Computed properties of Ga4Ge4TeS3 (Pm)

This crystal was built from GaGeTe (R-3m) by replacing 75% of the Te by S in an ordered pattern.

Structure relaxed by rev-vdW-DF2 in the program VASP. Also run on that structure: the hybrid HSE06+D3(BJ) (VASP).

Computing times, on virtual CPUs of a shared AMD EPYC server
Method | k-points | One run
rev-vdW-DF2 (VASP) | 6×4×2 | not given
r2SCAN+D3(BJ) (GPAW) | 6×4×2 | 2.9 min on 2 CPUs
TASK (GPAW) | 6×4×2 | 2.1 min on 2 CPUs
HSE06+D3(BJ) (VASP) | 3×2×1 | not given
One run is the wall time to compute the 12-atom cell from scratch, at fixed geometry with those k-points, plus any analysis of its bands, orbitals and charges, which differs between methods.

Spin-orbit coupling is left out of the properties listed below, though the crystal holds Te. The formation energy's elemental references include the S8 molecule.

Band gap (eV): rev-vdW-DF2 gives 0.19, HSE06+D3(BJ) gives 0.90
Formation energy (eV/atom): rev-vdW-DF2 gives −0.377
Volume per atom (Å³): rev-vdW-DF2 gives 24.25

The rev-vdW-DF2 gap is so narrow that the bands may be crossed or inverted. The hybrid M06-HF in the program VASP has no result, as it failed a test of convergence.

At 0 K, the machine-learned potential PET-OMat-S+D3(BJ) finds no imaginary vibration in a supercell of 48 atoms. Its rev-vdW-DF2 energy of mixing from GaGeTe and GaGeS in the R-3m structure is +8 meV/atom.

data_Ga4Ge4TeS3
_symmetry_space_group_name_H-M 'Pm'
_symmetry_Int_Tables_number 6
_cell_length_a 6.699
_cell_length_b 3.886
_cell_length_c 11.394
_cell_angle_alpha 90
_cell_angle_beta 101.15
_cell_angle_gamma 90
loop_
_atom_site_label
_atom_site_fract_x
_atom_site_fract_y
_atom_site_fract_z
Ga1 0.7577 0 0.2443
Ga2 0.2353 0.5 0.2454
Ga3 0.255 0 0.7623
Ga4 0.7537 0.5 0.7606
Ge1 0.8232 0 0.4633
Ge2 0.3206 0.5 0.4636
Ge3 0.1825 0 0.5439
Ge4 0.681 0.5 0.541
S1 0.1141 0.5 0.8462
S2 0.6178 0 0.8471
S3 0.8861 0.5 0.1579
Te1 0.3729 0 0.1245